Relaxed structures: RuSb2

Biaxial strain was applied to RuSb2 in the (001) plane. Positive strain is tensile. The atoms and the rest of the lattice relaxed, so that the only stress is the imposed one.

RuSb2 (Pnnm), relaxed in TPSS (VASP):
{"group": "Pnnm", "cell": {"a": 5.997, "b": 6.719, "c": 3.186}, "sites": [["Ru", "2a", 0, 0, 0], ["Sb", "4g", 0.1817, 0.357, 0]]}

RuSb2 (Pnnm), relaxed in rev-vdW-DF2 (CP2K):
{"group": "Pnnm", "cell": {"a": 6.057, "b": 6.794, "c": 3.261}, "sites": [["Ru", "2a", 0, 0, 0], ["Sb", "4g", 0.1823, 0.3576, 0]]}

RuSb2 (Pnnm), -2% biaxial strain in the (001) plane, relaxed in r2SCAN (VASP):
{"group": "Pnnm", "cell": {"a": 5.858, "b": 6.579, "c": 3.253}, "sites": [["Ru", "2a", 0, 0, 0], ["Sb", "4g", 0.1833, 0.3589, 0]]}

RuSb2 (Pnnm), -2% biaxial strain in the (001) plane, relaxed in PBEsol (VASP):
{"group": "Pnnm", "cell": {"a": 5.837, "b": 6.527, "c": 3.215}, "sites": [["Ru", "2a", 0, 0, 0], ["Sb", "4g", 0.1833, 0.3578, 0]]}

RuSb2 (Pnnm), -2% biaxial strain in the (001) plane, relaxed in TPSS (VASP):
{"group": "Pnnm", "cell": {"a": 5.878, "b": 6.583, "c": 3.223}, "sites": [["Ru", "2a", 0, 0, 0], ["Sb", "4g", 0.1826, 0.3577, 0]]}

RuSb2 (Pnnm), -2% biaxial strain in the (001) plane, relaxed in rev-vdW-DF2 (CP2K):
{"group": "Pnnm", "cell": {"a": 5.937, "b": 6.658, "c": 3.303}, "sites": [["Ru", "2a", 0, 0, 0], ["Sb", "4g", 0.1831, 0.3583, 0]]}

RuSb2 (Pnnm), -1% biaxial strain in the (001) plane, relaxed in r2SCAN (VASP):
{"group": "Pnnm", "cell": {"a": 5.917, "b": 6.646, "c": 3.232}, "sites": [["Ru", "2a", 0, 0, 0], ["Sb", "4g", 0.1829, 0.3587, 0]]}

RuSb2 (Pnnm), -1% biaxial strain in the (001) plane, relaxed in PBEsol (VASP):
{"group": "Pnnm", "cell": {"a": 5.897, "b": 6.593, "c": 3.194}, "sites": [["Ru", "2a", 0, 0, 0], ["Sb", "4g", 0.1828, 0.3575, 0]]}

RuSb2 (Pnnm), -1% biaxial strain in the (001) plane, relaxed in TPSS (VASP):
{"group": "Pnnm", "cell": {"a": 5.938, "b": 6.651, "c": 3.203}, "sites": [["Ru", "2a", 0, 0, 0], ["Sb", "4g", 0.1821, 0.3573, 0]]}

RuSb2 (Pnnm), -1% biaxial strain in the (001) plane, relaxed in rev-vdW-DF2 (CP2K):
{"group": "Pnnm", "cell": {"a": 5.997, "b": 6.726, "c": 3.28}, "sites": [["Ru", "2a", 0, 0, 0], ["Sb", "4g", 0.1826, 0.3579, 0]]}

RuSb2 (Pnnm), +1% biaxial strain in the (001) plane, relaxed in r2SCAN (VASP):
{"group": "Pnnm", "cell": {"a": 6.037, "b": 6.78, "c": 3.197}, "sites": [["Ru", "2a", 0, 0, 0], ["Sb", "4g", 0.1826, 0.3584, 0]]}

RuSb2 (Pnnm), +1% biaxial strain in the (001) plane, relaxed in PBEsol (VASP):
{"group": "Pnnm", "cell": {"a": 6.016, "b": 6.727, "c": 3.16}, "sites": [["Ru", "2a", 0, 0, 0], ["Sb", "4g", 0.1823, 0.3568, 0]]}

RuSb2 (Pnnm), +1% biaxial strain in the (001) plane, relaxed in TPSS (VASP):
{"group": "Pnnm", "cell": {"a": 6.058, "b": 6.785, "c": 3.171}, "sites": [["Ru", "2a", 0, 0, 0], ["Sb", "4g", 0.1817, 0.3568, 0]]}

RuSb2 (Pnnm), +1% biaxial strain in the (001) plane, relaxed in rev-vdW-DF2 (CP2K):
{"group": "Pnnm", "cell": {"a": 6.118, "b": 6.862, "c": 3.244}, "sites": [["Ru", "2a", 0, 0, 0], ["Sb", "4g", 0.1822, 0.3574, 0]]}

RuSb2 (Pnnm), +2% biaxial strain in the (001) plane, relaxed in r2SCAN (VASP):
{"group": "Pnnm", "cell": {"a": 6.097, "b": 6.847, "c": 3.183}, "sites": [["Ru", "2a", 0, 0, 0], ["Sb", "4g", 0.1827, 0.3584, 0]]}

RuSb2 (Pnnm), +2% biaxial strain in the (001) plane, relaxed in PBEsol (VASP):
{"group": "Pnnm", "cell": {"a": 6.076, "b": 6.793, "c": 3.145}, "sites": [["Ru", "2a", 0, 0, 0], ["Sb", "4g", 0.1824, 0.3566, 0]]}

RuSb2 (Pnnm), +2% biaxial strain in the (001) plane, relaxed in TPSS (VASP):
{"group": "Pnnm", "cell": {"a": 6.118, "b": 6.852, "c": 3.158}, "sites": [["Ru", "2a", 0, 0, 0], ["Sb", "4g", 0.1819, 0.3566, 0]]}

RuSb2 (Pnnm), +2% biaxial strain in the (001) plane, relaxed in rev-vdW-DF2 (CP2K):
{"group": "Pnnm", "cell": {"a": 6.179, "b": 6.93, "c": 3.229}, "sites": [["Ru", "2a", 0, 0, 0], ["Sb", "4g", 0.1822, 0.3572, 0]]}

RuSb2 (Pnnm), +2% biaxial strain in the (001) plane, other dimensions held, relaxed in r2SCAN (VASP):
{"group": "Pnnm", "cell": {"a": 6.097, "b": 6.847, "c": 3.214}, "sites": [["Ru", "2a", 0, 0, 0], ["Sb", "4g", 0.1833, 0.3587, 0]]}

RuSb2 (Pnnm), +2% biaxial strain in the (001) plane, other dimensions held, relaxed in PBEsol (VASP):
{"group": "Pnnm", "cell": {"a": 6.076, "b": 6.793, "c": 3.176}, "sites": [["Ru", "2a", 0, 0, 0], ["Sb", "4g", 0.183, 0.3569, 0]]}

RuSb2 (Pnnm), +2% biaxial strain in the (001) plane, other dimensions held, relaxed in TPSS (VASP):
{"group": "Pnnm", "cell": {"a": 6.118, "b": 6.852, "c": 3.186}, "sites": [["Ru", "2a", 0, 0, 0], ["Sb", "4g", 0.1825, 0.3569, 0]]}

RuSb2 (Pnnm), +2% biaxial strain in the (001) plane, other dimensions held, relaxed in rev-vdW-DF2 (CP2K):
{"group": "Pnnm", "cell": {"a": 6.179, "b": 6.93, "c": 3.261}, "sites": [["Ru", "2a", 0, 0, 0], ["Sb", "4g", 0.1829, 0.3574, 0]]}
